Relaxed structures: Hf3S3Se2Te

Sheets with different numbers of (0001) layers were taken from layered Hf3S3Se2Te, stacked as in the bulk. Each sheet stands free in vacuum, and its atoms and in-plane lattice relaxed.

Hf3S3Se2Te (R3), relaxed in HSE06+D3 (VASP):
{"group": "R3", "cell": {"a": 6.424, "c": 19.054}, "sites": [["Hf", "9b", 0, 0.3378, 0.3392], ["S", "9b", 0.0003, 0.6709, 0.4103], ["Se", "3a", 0, 0, 0.5888], ["Se", "3a", 0, 0, 0.9221], ["Te", "3a", 0, 0, 0.2406]]}

Hf3S3Se2Te (R3), relaxed in rVV10 (our DFT code):
{"group": "R3", "cell": {"a": 6.521, "c": 18.613}, "sites": [["Hf", "9b", 0, 0.3379, 0.3398], ["S", "9b", 0.0006, 0.6711, 0.4133], ["Se", "3a", 0, 0, 0.5851], ["Se", "3a", 0, 0, 0.9184], ["Te", "3a", 0, 0, 0.2373]]}

A sheet of Hf3S3Se2Te (R3), 1 layer, relaxed in HSE06+D3 (VASP):
9
Lattice="6.435 0 0 -3.2175 5.5729 0 0 0 16.2762" pbc="T T F"
S -1.06 1.88 6.522
S 2.12 3.715 6.522
S -1.06 5.551 6.522
Hf 4.304 0.024 7.876
Hf 1.086 1.833 7.876
Hf 4.262 3.715 7.876
Se 0 0 9.468
Se 3.217 1.858 9.468
Te 0 3.715 9.768

A sheet of Hf3S3Se2Te (R3), 1 layer, relaxed in rVV10 (our DFT code):
9
Lattice="6.5249 0 0 -3.2624 5.6507 0 0 0 16.2762" pbc="T T F"
S -1.075 1.906 6.503
S 2.149 3.767 6.503
S -1.075 5.628 6.503
Hf 4.364 0.024 7.866
Hf 1.101 1.86 7.866
Hf 4.322 3.767 7.866
Se 0 0 9.496
Se 3.262 1.884 9.496
Te 0 3.767 9.797

A sheet of Hf3S3Se2Te (R3), 1 layer, relaxed in r2SCAN+D3(BJ) (our DFT code):
9
Lattice="6.465 0 0 -3.2325 5.5989 0 0 0 16.2762" pbc="T T F"
S -1.065 1.889 6.523
S 2.129 3.733 6.523
S -1.065 5.577 6.523
Hf 4.324 0.024 7.874
Hf 1.091 1.842 7.874
Hf 4.282 3.733 7.874
Se 0 0 9.468
Se 3.233 1.866 9.468
Te 0 3.733 9.77

A sheet of Hf3S3Se2Te (R3), 2 layers, relaxed in HSE06+D3 (VASP):
18
Lattice="6.4297 0 0 -3.2149 5.5683 0 0 0 22.4808" pbc="T T F"
S -1.059 1.878 6.426
S 2.118 3.712 6.426
S -1.059 5.547 6.426
Hf 4.301 0.025 7.781
Hf 1.086 1.831 7.781
Hf 4.258 3.712 7.781
Se 0 0 9.376
Se 3.215 1.856 9.376
Te 0 3.712 9.661
S 2.155 0.024 12.823
S 5.332 1.854 12.823
S 2.158 3.69 12.823
Hf 1.044 1.856 14.176
Hf -2.129 3.736 14.176
Hf 1.086 5.544 14.176
Se 0 0 15.769
Se 0 3.712 15.768
Te 3.215 1.856 16.069

A sheet of Hf3S3Se2Te (R3), 2 layers, relaxed in rVV10 (our DFT code):
18
Lattice="6.5226 0 0 -3.2613 5.6487 0 0 0 22.4808" pbc="T T F"
S -1.075 1.904 6.493
S 2.15 3.766 6.493
S -1.075 5.627 6.493
Hf 4.363 0.026 7.857
Hf 1.102 1.857 7.857
Hf 4.319 3.766 7.857
Se 0 0 9.497
Se 3.261 1.883 9.497
Te 0 3.766 9.767
S 2.185 0.026 12.716
S 5.408 1.88 12.716
S 2.191 3.744 12.716
Hf 1.06 1.883 14.081
Hf -2.16 3.79 14.081
Hf 1.101 5.625 14.081
Se 0 0 15.712
Se 0 3.766 15.711
Te 3.261 1.883 16.012

A sheet of Hf3S3Se2Te (R3), 2 layers, relaxed in r2SCAN+D3(BJ) (our DFT code):
18
Lattice="6.4587 0 0 -3.2293 5.5934 0 0 0 22.4808" pbc="T T F"
S -1.064 1.886 6.5
S 2.128 3.729 6.5
S -1.064 5.572 6.5
Hf 4.32 0.025 7.853
Hf 1.091 1.839 7.853
Hf 4.276 3.729 7.853
Se 0 0 9.455
Se 3.229 1.864 9.454
Te 0 3.729 9.73
S 2.164 0.025 12.749
S 5.355 1.861 12.749
S 2.169 3.707 12.749
Hf 1.049 1.865 14.101
Hf -2.139 3.753 14.101
Hf 1.09 5.569 14.101
Se 0 0 15.695
Se 0 3.729 15.694
Te 3.229 1.864 15.997
